Crystal record: Y3InS3Se3 (R3m)

This crystal was derived from Bi3InS3Se3 (R3m; itself made from Bi3InSe6 by substitution) by replacing Bi by Y.

How was it computed?
The geometry is from PBE+D3(BJ) (VASP, 450 eV cutoff) under symmetry constraints. Values from the machine-learned potential PET-OMAD-S+D3(BJ) follow a separate relaxation.

Computing times, on virtual CPUs of a shared server
Method | k-points | One run
PBE+D3(BJ) (VASP) | 7×7×7 | 4 min on 2 CPUs
PET-OMAD-S+D3(BJ) | n/a | under 1 s on 1 CPU
One run is the wall time to compute the 10-atom cell from scratch, at fixed geometry with those k-points, plus any analysis of its bands, orbitals and charges, which differs between methods.

The formation energy's elemental references include the S8 molecule.

Where are the atoms?
data_Y3InS3Se3
_symmetry_space_group_name_H-M 'R3m'
_symmetry_Int_Tables_number 160
_cell_length_a 4.007
_cell_length_b 4.007
_cell_length_c 55.048
_cell_angle_alpha 90
_cell_angle_beta 90
_cell_angle_gamma 120
loop_
_atom_site_label
_atom_site_fract_x
_atom_site_fract_y
_atom_site_fract_z
S1 0 0 0.6097
S2 0 0 0.389
S3 0 0 0.5007
Se1 0 0 0.1096
Se2 0 0 0.89
Se3 0 0 0.9994
In1 0 0 0.1996
Y1 0 0 0.7007
Y2 0 0 0.2987
Y3 0 0 0.8027

What does the calculation predict?
Property | Method and value
Band gap (eV) | PBE+D3(BJ) gives 1.38
Formation energy (eV/atom) | PBE+D3(BJ) gives −1.633, PET-OMAD-S+D3(BJ) gives −1.643
Volume per atom (Å³) | PBE+D3(BJ) gives 25.51, PET-OMAD-S+D3(BJ) gives 24.01
Harmonic-mean electron mass (m_e) | PBE+D3(BJ) gives 0.613

In PBE+D3(BJ) the gap is indirect; the valence edge is mainly Se p and S p; the conduction edge is mainly In s and Se p.

What is known of its stability?
At 0 K, PET-OMAD-S+D3(BJ) finds it unstable against strain.